Relaxed structures: BaSiO3

In BaSiO3, every Ba atom was replaced by Ca or Sr. Each began in the structure of BaSiO3, and the atoms and the lattice relaxed within its symmetry.

CaSiO3 (P212121), relaxed in r2SCAN:
{"group": "P2_12_12_1", "cell": {"a": 4.307, "b": 5.354, "c": 11.69}, "sites": [["Ca", "4a", 0.1151, 0.1865, 0.1316], ["O", "4a", 0.0717, 0.1408, 0.5352], ["O", "4a", 0.091, 0.1165, 0.9065], ["O", "4a", 0.1198, 0.3005, 0.3174], ["Si", "4a", 0.2014, 0.8314, 0.92]]}

CaSiO3 (P212121), relaxed in PBEsol:
{"group": "P2_12_12_1", "cell": {"a": 4.29, "b": 5.351, "c": 11.661}, "sites": [["Ca", "4a", 0.112, 0.1853, 0.1314], ["O", "4a", 0.0742, 0.1384, 0.5363], ["O", "4a", 0.0886, 0.1191, 0.9063], ["O", "4a", 0.118, 0.3, 0.3164], ["Si", "4a", 0.2, 0.8323, 0.9195]]}

SrSiO3 (P212121), relaxed in PBEsol:
{"group": "P2_12_12_1", "cell": {"a": 4.38, "b": 5.348, "c": 11.976}, "sites": [["O", "4a", 0.2002, 0.2818, 0.5494], ["O", "4a", 0.2337, 0.1079, 0.9122], ["O", "4a", 0.2469, 0.3731, 0.3225], ["Si", "4a", 0.1732, 0.8121, 0.9236], ["Sr", "4a", 0.219, 0.1786, 0.1382]]}

SrSiO3 (P212121), held on the lattice of BaSiO3, relaxed in r2SCAN:
{"group": "P2_12_12_1", "cell": {"a": 4.589, "b": 5.618, "c": 12.475}, "sites": [["O", "4a", 0.0535, 0.1583, 0.5312], ["O", "4a", 0.1241, 0.1026, 0.913], ["O", "4a", 0.1299, 0.3007, 0.3259], ["Si", "4a", 0.2191, 0.8273, 0.9262], ["Sr", "4a", 0.1422, 0.1921, 0.1333]]}

SrSiO3 (P212121), held on the lattice of BaSiO3, relaxed in PBEsol:
{"group": "P2_12_12_1", "cell": {"a": 4.552, "b": 5.572, "c": 12.448}, "sites": [["O", "4a", 0.0579, 0.1548, 0.5327], ["O", "4a", 0.1191, 0.1075, 0.9128], ["O", "4a", 0.1272, 0.2985, 0.3248], ["Si", "4a", 0.2164, 0.829, 0.9255], ["Sr", "4a", 0.1366, 0.1914, 0.1331]]}
